Relaxed structures: Pt3Bi2Se2

In Pt3Bi2Se2, one Pt atom in 12 was replaced by Pd, Sn or Pb. All runs used one cell of 28 atoms, in which the atoms and the lattice relaxed.

Pt3Bi2Se2 (I213), relaxed in r2SCAN:
{"group": "I2_13", "cell": {"a": 8.608}, "sites": [["Bi", "8a", 0.0164, 0.0164, 0.0164], ["Pt", "12b", 0, 0.25, 0.2965], ["Se", "8a", 0.2181, 0.2819, 0.7181]]}

Pt3Bi2Se2 (I213), relaxed in PBEsol:
{"group": "I2_13", "cell": {"a": 8.519}, "sites": [["Bi", "8a", 0.0164, 0.0164, 0.0164], ["Pt", "12b", 0, 0.25, 0.2932], ["Se", "8a", 0.2158, 0.2842, 0.7158]]}

Pd substituting for Pt in Pt3Bi2Se2 (I213), 1 in 12, relaxed in r2SCAN:
28
Lattice="-0.0472 8.5811 0 8.605 -0.0473 0 0 0 -8.6088" pbc="T T T"
Se 3.911 4.541 -8.307
Se 4.623 8.284 -8.307
Pd 4.291 2.122 -8.221
Bi 1.973 2.027 -6.632
Bi 6.609 2.216 -6.632
Pt 0.374 4.336 -6.443
Pt 8.16 8.488 -6.443
Bi 6.531 6.217 -6.33
Bi 2.004 6.608 -6.33
Se 4.498 0.268 -4.552
Se 4.083 3.975 -4.552
Pt 4.267 6.412 -4.649
Pt 2.057 0.383 -4.372
Pt 6.524 3.86 -4.372
Se 8.249 0.213 -4.021
Se 0.333 4.03 -4.021
Pt -0.035 6.436 -3.838
Bi 6.247 6.307 -2.289
Bi 2.288 6.518 -2.289
Pt 4.69 0.058 -2.113
Bi 2.24 1.948 -2.057
Bi 6.341 2.295 -2.057
Pt 3.891 4.186 -2.113
Pt -0.012 2.145 -0.371
Se 0.167 4.581 -0.26
Se 8.368 8.244 -0.26
Pt 6.327 4.619 -0.042
Pt 2.207 8.205 -0.042

Pd substituting for Pt in Pt3Bi2Se2 (I213), 1 in 12, relaxed in PBEsol:
28
Lattice="-0.106 8.4808 0 8.5208 -0.1062 0 0 0 -8.5249" pbc="T T T"
Pd 4.234 2.067 -8.193
Se 3.775 4.472 -8.193
Se 4.587 8.143 -8.193
Bi 1.95 2.011 -6.573
Bi 6.517 2.123 -6.573
Pt 0.314 4.282 -6.382
Pt 8.048 8.333 -6.382
Bi 6.42 6.079 -6.268
Bi 1.941 6.536 -6.268
Pt 4.181 6.308 -4.578
Se 4.418 0.259 -4.509
Se 4.049 3.875 -4.509
Pt 1.978 0.337 -4.347
Pt 6.49 3.797 -4.347
Se 8.093 0.167 -3.966
Se 0.374 3.968 -3.966
Pt -0.08 6.361 -3.824
Bi 6.13 6.201 -2.267
Bi 2.232 6.414 -2.267
Pt 4.612 0.026 -2.077
Pt 3.856 4.108 -2.077
Bi 2.191 1.896 -2.035
Bi 6.276 2.238 -2.035
Pt -0.027 2.12 -0.332
Se 0.103 4.554 -0.272
Se 8.259 8.061 -0.272
Pt 6.181 4.488 -0.057
Pt 2.18 8.127 -0.057

Sn substituting for Pt in Pt3Bi2Se2 (I213), 1 in 12, relaxed in r2SCAN:
28
Lattice="0.0373 8.7654 0 8.6967 0.0354 0 0 0 -8.6172" pbc="T T T"
Sn 4.358 2.209 -8.47
Pt 6.707 4.883 -8.475
Pt 2.045 8.301 -8.475
Se 4.25 4.974 -8.384
Se 4.503 8.21 -8.384
Bi 1.89 1.869 -6.564
Bi 6.825 2.549 -6.564
Pt 8.245 0.16 -6.462
Pt 0.471 4.258 -6.462
Bi 6.743 6.533 -6.238
Bi 2.009 6.65 -6.238
Pt 4.376 6.592 -4.775
Se 4.632 0.253 -4.608
Se 4.083 4.165 -4.608
Pt 2.231 0.414 -4.166
Pt 6.484 4.004 -4.166
Se 8.475 0.27 -4.026
Se 0.24 4.148 -4.026
Pt 0.028 6.574 -3.927
Bi 6.476 2.124 -2.153
Bi 2.239 2.294 -2.153
Pt 4.008 4.583 -2.195
Bi 6.42 6.358 -2.25
Bi 2.333 6.826 -2.25
Pt 4.745 8.6 -2.195
Pt 0.009 2.191 -0.511
Se 0.397 4.605 -0.267
Se 8.356 8.579 -0.267

Sn substituting for Pt in Pt3Bi2Se2 (I213), 1 in 12, relaxed in PBEsol:
28
Lattice="-0.175 8.5689 0 8.6229 -0.1756 0 0 0 -8.539" pbc="T T T"
Sn 4.268 2.054 -8.359
Se 3.751 4.78 -8.213
Se 4.61 7.897 -8.213
Bi 1.768 2.014 -6.542
Bi 6.767 2.095 -6.542
Pt 0.289 4.38 -6.368
Pt 8.071 8.298 -6.368
Bi 6.452 6.025 -6.276
Bi 1.909 6.652 -6.276
Pt 4.18 6.339 -4.568
Se 4.377 0.216 -4.479
Se 4.158 3.893 -4.479
Pt 1.917 0.297 -4.35
Pt 6.618 3.812 -4.35
Se 8.125 0.037 -3.953
Se 0.41 4.072 -3.953
Pt -0.131 6.427 -3.744
Bi 6.103 6.206 -2.284
Bi 2.257 6.472 -2.284
Bi 2.088 1.922 -2.131
Bi 6.448 2.187 -2.131
Pt 4.672 0.014 -2.044
Pt 3.863 4.095 -2.044
Pt -0.044 2.142 -0.359
Se 0.005 4.587 -0.252
Se 8.356 8.091 -0.252
Pt 6.18 4.462 -0.097
Pt 2.181 8.216 -0.097

Pb substituting for Pt in Pt3Bi2Se2 (I213), 1 in 12, relaxed in r2SCAN:
28
Lattice="0.0236 8.7869 0 8.7125 0.0235 0 0 0 -8.6575" pbc="T T T"
Pb 4.362 2.208 -8.462
Pt 6.68 4.861 -8.529
Se 4.235 5.064 -8.472
Se 4.513 8.14 -8.472
Pt 2.068 8.343 -8.529
Bi 1.815 1.836 -6.562
Bi 6.909 2.581 -6.562
Pt 8.23 0.133 -6.469
Pt 0.495 4.284 -6.469
Bi 6.748 6.496 -6.257
Bi 2 6.708 -6.257
Pt 4.374 6.602 -4.805
Se 4.597 0.248 -4.637
Se 4.127 4.169 -4.637
Pt 2.196 0.407 -4.174
Pt 6.528 4.01 -4.174
Se 8.45 0.239 -4.03
Se 0.274 4.178 -4.03
Pt 0.018 6.59 -3.911
Bi 6.422 6.354 -2.263
Bi 2.326 6.849 -2.263
Bi 6.527 2.083 -2.222
Bi 2.198 2.334 -2.222
Pt 4.004 4.599 -2.223
Pt 4.744 8.605 -2.223
Pt 0.006 2.197 -0.533
Se 0.371 4.609 -0.238
Se 8.377 8.595 -0.238

Pb substituting for Pt in Pt3Bi2Se2 (I213), 1 in 12, relaxed in PBEsol:
28
Lattice="0.0003 8.6205 0 8.666 0.0001 0 0 0 -8.5597" pbc="T T T"
Pt 6.522 4.66 -8.552
Pt 2.144 8.271 -8.552
Pb 4.333 2.155 -8.259
Se 4.101 4.989 -8.326
Se 4.565 7.942 -8.326
Bi 1.73 1.863 -6.524
Bi 6.936 2.448 -6.524
Pt 0.473 4.333 -6.394
Pt 8.193 8.598 -6.394
Bi 6.665 6.257 -6.222
Bi 2.001 6.674 -6.222
Se 4.495 0.285 -4.56
Se 4.171 4.026 -4.56
Pt 4.333 6.465 -4.642
Pt 2.062 0.329 -4.226
Pt 6.604 3.982 -4.226
Se 8.285 0.229 -3.965
Se 0.381 4.081 -3.965
Pt 0 6.465 -3.824
Bi 6.333 6.302 -2.275
Bi 2.333 6.629 -2.275
Bi 2.215 2.107 -2.15
Bi 6.451 2.204 -2.15
Pt 4.004 4.336 -2.132
Pt 4.663 8.595 -2.132
Pt 0 2.155 -0.481
Se 0.287 4.577 -0.267
Se 8.38 8.354 -0.267
